Relaxed structures: TaPtS2Se2

One point defect at a time was put into TaPtS2Se2: S vacancy; Ta vacancy; O interstitial. The perfect cell has 24 atoms. Its lattice was held, and the atoms relaxed.

TaPtS2Se2 (P-3m1), relaxed in PBE+D3(BJ) (VASP):
{"group": "P-3m1", "cell": {"a": 3.511, "c": 11.045}, "sites": [["Pt", "1a", 0, 0, 0], ["S", "2d", "1/3", "2/3", 0.1128], ["Se", "2d", "1/3", "2/3", 0.6483], ["Ta", "1b", 0, 0, 0.5]]}

A neutral S vacancy in TaPtS2Se2 (P-3m1), 24-atom cell, relaxed in PBE+D3(BJ) (VASP):
{"group": "P3m1", "cell": {"a": 7.023, "c": 11.045}, "sites": [["Pt", "1b", "1/3", "2/3", 0.9988], ["Pt", "3d", 0.3286, 0.1643, 0.9981], ["S", "1c", "2/3", "1/3", 0.8896], ["S", "3d", 0.0004, 0.5002, 0.1123], ["S", "3d", 0.1646, 0.3292, 0.889], ["Se", "1a", 0, 0, 0.648], ["Se", "1c", "2/3", "1/3", 0.3518], ["Se", "3d", 0.1669, 0.3339, 0.3511], ["Se", "3d", 0.501, 0.0019, 0.6488], ["Ta", "1b", "1/3", "2/3", 0.5013], ["Ta", "3d", 0.3325, 0.1662, 0.4996]]}

A neutral Ta vacancy in TaPtS2Se2 (P-3m1), 24-atom cell, relaxed in PBE+D3(BJ) (VASP):
{"group": "P-3m1", "cell": {"a": 7.023, "c": 11.045}, "sites": [["Pt", "1a", 0, 0, 0], ["Pt", "3e", 0, 0.5, 0], ["S", "2d", "1/3", "2/3", 0.884], ["S", "6i", 0.1668, 0.3337, 0.1128], ["Se", "2d", "1/3", "2/3", 0.3512], ["Se", "6i", 0.1645, 0.329, 0.6386], ["Ta", "3f", 0, 0.5, 0.5]]}

A neutral O interstitial in TaPtS2Se2 (P-3m1), 24-atom cell, relaxed in PBE+D3(BJ) (VASP):
25
Lattice="7.0228 0 0 -3.5114 6.0819 0 0 0 11.045" pbc="T T T"
S 3.513 1.976 1.143
S -1.743 4.966 1.145
S 1.747 4.966 1.145
S 0.002 2.498 1.303
O 0.002 0.969 1.562
Se 3.513 4.075 3.921
Se 1.775 1.032 3.951
Se 5.251 1.032 3.951
Se 0.002 4.107 3.979
Ta 0.002 0.017 5.565
Ta 3.513 0.035 5.604
Ta -1.761 3.066 5.575
Ta 1.765 3.066 5.575
Se 0.002 2.043 7.199
Se 3.513 2.056 7.221
Se -1.761 5.085 7.208
Se 1.765 5.085 7.208
S 3.513 3.944 9.577
S 1.719 0.924 9.741
S 5.307 0.924 9.741
S 0.002 4.024 9.666
Pt 1.743 2.985 10.911
Pt 5.283 2.985 10.911
Pt 3.513 5.856 10.925
Pt 0.002 6.019 10.956
